Relaxed structures: Ba3La2Bi3

In Ba3La2Bi3, every La atom was replaced by Mg or Cd. Each began in the structure of Ba3La2Bi3, and the atoms and the lattice relaxed within its symmetry.

Ba3Mg2Bi3 (P-4m2), held on the lattice of Ba3La2Bi3, relaxed in PBE (VASP):
{"group": "P-4m2", "cell": {"a": 4.872, "c": 14.061}, "sites": [["Ba", "1d", 0, 0, 0.5], ["Ba", "2g", 0, 0.5, 0.2162], ["Bi", "1a", 0, 0, 0], ["Bi", "2g", 0, 0.5, 0.6644], ["Mg", "1b", 0.5, 0.5, 0], ["Mg", "1c", 0.5, 0.5, 0.5]]}
